Rb2K2Zn2SnSi (Amm2)

This crystal was derived from RbKCdSn (Amm2) by replacing 50% of the Sn by Si in an ordered pattern, then replacing Cd by Zn.

We optimised the atoms and lattice with plane-wave r2SCAN in VASP, keeping the symmetry. We then ran the hybrid HSE06 (VASP) on the result. For comparison we relaxed it with PBEsol (VASP) and the machine-learned potential MACE-MPA-0.

Computing times, on virtual CPUs of a shared Intel Xeon server
Method | k-points | One run
r2SCAN (VASP) | 6×6×6 | not given
r2SCAN (GPAW) | 6×6×6 | 4.8 min on 8 CPUs
PBEsol (VASP) | 6×6×6 | not given
SCAN0 (VASP) | 3×3×3 | not given
HSE06 (VASP) | 4×4×4 | not given
MACE-MPA-0 | n/a | under 1 s on 1 CPU
One run is the wall time to compute the 8-atom cell from scratch, at fixed geometry with those k-points, plus any analysis of its bands, orbitals and charges, which differs between methods. Semilocal runs correct the energies, forces and stresses of SCAN0 (VASP) for a coarse k-mesh, and a single run's time leaves them out.

The crystal is orthorhombic (Amm2). Its primitive cell in fractional coordinates:
a, b, c = 6.428, 6.761, 6.761 Å; α, β, γ = 107.72°, 90°, 90°
K 0.5 0.4723 0.1475
K 0.5 0.1475 0.4723
Rb 0 0.1828 0.8391
Rb 0 0.8391 0.1828
Zn 0.2281 0.6373 0.6373
Zn 0.7719 0.6373 0.6373
Si 0 0.4087 0.4087
Sn 0.5 0.8773 0.8773

Band gap (eV): r2SCAN gives 0.63, HSE06 gives 0.85, PBEsol gives 0.42
Formation energy (eV/atom): r2SCAN gives −0.161, PBEsol gives −0.078, MACE-MPA-0 gives −0.067
Volume per atom (Å³): r2SCAN gives 34.98, PBEsol gives 33.85, MACE-MPA-0 gives 35.05
Bulk modulus (GPa): MACE-MPA-0 gives 13
Harmonic-mean electron mass (m_e): r2SCAN gives 1.150
Harmonic-mean hole mass (m_e): r2SCAN gives 1.11, PBEsol gives 1.05

In r2SCAN the gap is indirect; the valence edge is mainly Sn p and Si p. SCAN0 typically makes a semiconductor's gap 0.7 eV too wide. The hybrid SCAN0 in the program VASP disagrees on the band gap, giving 1.53 eV. HLE16 in the program VASP disagrees on the harmonic-mean hole mass, giving 1.65 m_e.

At 0 K, MACE-MPA-0 finds no imaginary vibration in a supercell of 64 atoms.